Relaxed structures from a DFT study of Si on O's site in ZrO2 (P42/nmc)

They can include metastable forms and reference structures, such as a clean host or a free molecule. Learned potentials proposed many of the starting structures, and made any amorphous part.

A periodic cell (39 O, 1 Si and 20 Zr atoms, charge +3, net moment 1 μB), relaxed in DD-RSH-CAM:
60
Lattice="3.6008 7.2017 -5.2272 3.6008 7.2017 5.2272 7.2017 -3.6008 -5.2272" pbc="T T T"
Si 10.029 4.472 -9.291
O 9.843 3.102 -8.349
O 7.989 4.53 -7.517
Zr 6.248 4.458 -6.543
Zr 9.907 4.491 -6.444
O 10.04 2.635 -5.657
O 13.855 9.905 -5.724
O 10.027 6.345 -5.613
O 6.387 2.669 -5.454
O 6.336 6.268 -5.502
O 4.547 4.415 -5.072
O 8.231 0.946 -4.975
O 8.212 8.143 -5.006
O 11.817 8.12 -4.992
O 8.253 4.501 -4.929
Zr 4.678 6.325 -4.062
Zr 8.281 -0.81 -3.952
Zr 4.527 2.697 -4.033
Zr 11.822 6.224 -3.952
Zr 8.034 2.733 -3.926
Zr 8.155 6.331 -3.943
Zr 8.1 9.868 -3.879
Zr 11.533 9.768 -3.846
O 6.31 -1.356 -3.134
O 9.894 2.717 -3.021
O 9.958 6.271 -3.001
O 6.401 6.248 -2.859
O 2.836 2.641 -2.848
O 6.232 2.711 -2.819
O 9.84 9.831 -2.804
O 6.378 9.897 -2.829
O 4.418 4.658 -2.47
O 8.116 11.7 -2.462
O 4.651 0.651 -2.362
O 8.065 0.788 -2.402
O 8.14 8.027 -2.362
O 11.783 8.169 -2.399
O 8.072 4.437 -2.34
O 4.595 8.041 -2.322
Zr 9.943 4.486 -1.565
Zr 6.181 4.527 -1.485
Zr 2.814 0.837 -1.374
Zr 2.712 4.369 -1.269
Zr 6.335 8.028 -1.335
Zr 9.941 8.052 -1.298
Zr 6.353 11.664 -1.317
Zr 6.386 1.011 -1.214
O 10.21 6.267 -0.427
O 6.327 9.845 -0.25
O 2.598 2.592 -0.219
O 6.489 2.809 -0.193
O 6.402 6.175 -0.224
O 4.472 4.371 0.149
O 8.184 8.056 0.242
O 4.534 8.041 0.291
O 8.559 4.479 0.399
Zr 4.446 6.176 1.197
Zr 7.913 6.369 1.368
O 6.2 6.366 2.351
O 4.593 8.207 2.927

A periodic cell (40 O and 20 Zr atoms), relaxed in DD-RSH-CAM:
60
Lattice="3.6008 7.2017 -5.2272 3.6008 7.2017 5.2272 7.2017 -3.6008 -5.2272" pbc="T T T"
O 9.921 2.697 -8.146
O 8.099 4.478 -7.559
Zr 6.297 4.507 -6.536
Zr 9.892 4.514 -6.546
O 6.346 2.701 -5.541
O 9.896 2.715 -5.532
O 6.287 6.312 -5.537
O 9.936 6.305 -5.531
O 13.539 9.91 -5.532
O 8.125 0.892 -4.94
O 4.528 4.495 -4.938
O 8.107 4.524 -4.949
O 8.123 8.091 -4.94
O 11.705 8.129 -4.943
Zr 8.098 2.708 -3.96
Zr 4.503 6.311 -3.961
Zr 11.704 6.316 -3.957
Zr 8.098 9.915 -3.962
Zr 8.085 -0.889 -3.901
Zr 4.497 2.709 -3.902
Zr 8.103 6.304 -3.903
Zr 11.704 9.907 -3.897
O 6.277 -0.89 -2.915
O 2.684 2.699 -2.925
O 6.316 2.718 -2.926
O 9.886 2.691 -2.916
O 6.283 6.3 -2.925
O 9.917 6.32 -2.916
O 6.311 9.915 -2.925
O 9.886 9.901 -2.927
O 4.504 0.942 -2.323
O 8.094 0.876 -2.328
O 4.495 4.475 -2.32
O 8.108 4.538 -2.333
O 4.497 8.134 -2.327
O 8.092 8.08 -2.324
O 11.704 8.137 -2.329
O 8.105 11.729 -2.324
Zr 2.697 0.911 -1.32
Zr 6.293 0.909 -1.306
Zr 2.697 4.512 -1.314
Zr 6.303 4.512 -1.323
Zr 9.901 4.511 -1.311
Zr 6.293 8.119 -1.31
Zr 9.893 8.106 -1.327
Zr 6.296 11.72 -1.327
O 2.756 2.708 -0.316
O 6.281 2.716 -0.316
O 6.338 6.312 -0.309
O 9.885 6.311 -0.303
O 6.28 9.922 -0.309
O 0.912 0.928 0.285
O 4.511 4.53 0.286
O 8.105 4.491 0.283
O 4.522 8.098 0.285
O 8.102 8.126 0.289
Zr 4.494 6.314 1.321
Zr 8.092 6.305 1.266
O 6.315 6.318 2.306
O 4.492 8.088 2.9

A periodic cell (39 O, 1 Si and 20 Zr atoms, charge +1, atomic moments summing to 0.7 μB), relaxed in r2SCAN:
60
Lattice="3.6008 7.2017 -5.2272 3.6008 7.2017 5.2272 7.2017 -3.6008 -5.2272" pbc="T T T"
O 9.887 2.371 -7.963
O 8.151 4.525 -7.571
Zr 9.963 4.492 -6.464
Zr 6.354 4.563 -6.547
O 10.022 6.336 -5.67
O 6.347 2.741 -5.499
O 9.845 2.706 -5.454
O 13.581 9.921 -5.509
O 6.132 6.387 -5.413
O 8.097 0.929 -5.004
O 4.474 4.426 -4.968
O 8.081 4.593 -5.024
O 8.134 8.06 -5.048
O 11.662 8.234 -4.927
Si 6.762 -2.467 -4.208
Zr 8.094 2.798 -3.982
Zr 11.739 6.383 -3.958
Zr 8.265 9.856 -3.952
Zr 4.554 2.683 -3.881
Zr 8.044 6.345 -3.919
Zr 11.886 10.069 -3.908
Zr 8.473 -0.636 -3.813
Zr 4.512 6.122 -3.799
O 6.453 -1.065 -3.223
O 9.871 6.126 -3.072
O 6.335 2.582 -2.9
O 9.874 2.706 -2.888
O 10.001 9.891 -2.876
O 2.779 2.592 -2.839
O 6.316 6.297 -2.795
O 6.522 9.927 -2.738
O 7.996 4.434 -2.452
O 4.636 0.745 -2.44
O 4.53 4.431 -2.358
O 8.148 8.076 -2.436
O 8.178 0.852 -2.327
O 11.676 7.816 -2.292
O 4.56 8.081 -2.28
O 8.167 11.794 -2.331
Zr 9.847 4.521 -1.549
Zr 2.854 0.868 -1.411
Zr 6.39 0.998 -1.286
Zr 2.682 4.46 -1.258
Zr 6.292 4.575 -1.281
Zr 6.364 8.162 -1.282
Zr 9.923 8.161 -1.342
Zr 6.397 11.732 -1.257
O 9.515 6.338 -0.514
O 6.111 2.726 -0.325
O 2.638 2.566 -0.173
O 6.235 6.373 -0.219
O 6.163 9.941 -0.229
O 7.762 4.497 0.226
O 8.026 8.198 0.201
O 4.397 4.5 0.287
O 4.422 8.099 0.356
Zr 8.033 6.353 1.179
Zr 4.5 6.303 1.349
O 6.336 6.318 2.378
O 4.549 8.046 3.024

A periodic cell (39 O, 1 Si and 20 Zr atoms, charge -3, atomic moments summing to 0.7 μB), relaxed in r2SCAN:
60
Lattice="3.6008 7.2017 -5.2272 3.6008 7.2017 5.2272 7.2017 -3.6008 -5.2272" pbc="T T T"
O 9.903 2.516 -8.09
O 8.333 4.56 -7.68
Zr 6.531 4.527 -6.671
Zr 10.033 4.342 -6.507
O 10.085 6.237 -5.791
O 9.86 2.552 -5.533
O 6.3 2.824 -5.48
O 6.284 6.103 -5.288
O 7.997 0.846 -5.07
O 8.24 4.489 -5.07
O 8.19 7.925 -5.087
O 11.656 8.059 -4.96
Si 7.538 -2.652 -4.876
O 4.159 4.482 -4.752
Zr 11.694 6.233 -4.061
Zr 8.213 9.724 -4.051
Zr 8.076 2.698 -3.963
Zr 11.762 9.891 -4.026
Zr 7.981 6.24 -3.907
Zr 4.422 2.667 -3.772
Zr 8.46 -0.705 -3.746
Zr 4.659 6.129 -3.734
O 6.375 -0.485 -3.171
O 9.856 6.094 -3.187
O 9.925 2.754 -3.037
O 6.285 2.569 -2.944
O 9.908 10.04 -2.858
O 2.596 2.83 -2.845
O 6.635 10.117 -2.699
O 6.363 6.257 -2.61
O 7.928 4.377 -2.491
O 8.149 8.094 -2.514
O 4.39 1.022 -2.358
O 8.21 0.977 -2.374
O 11.52 8.065 -2.418
O 4.628 8.277 -2.247
O 4.502 4.413 -2.142
O 8.2 12.107 -2.03
Zr 9.883 4.492 -1.721
Zr 6.264 0.852 -1.467
Zr 2.503 4.436 -1.401
Zr 6.417 8.125 -1.293
Zr 9.838 8.206 -1.265
Zr 6.363 11.746 -1.195
Zr 2.523 0.82 -1.061
Zr 6.297 4.536 -1.126
O 9.279 6.354 -0.717
O 9.358 2.74 -0.526
O 6.249 2.602 -0.302
O 2.873 2.766 -0.16
O 6.169 9.851 -0.226
O 6.289 6.413 -0.148
O 4.398 7.984 0.244
O 8.08 8.244 0.214
O 7.759 4.499 0.352
O 4.74 4.475 0.507
Zr 8.224 6.313 1.197
Zr 4.67 6.275 1.425
O 6.483 6.274 2.448
O 4.619 8.091 2.699
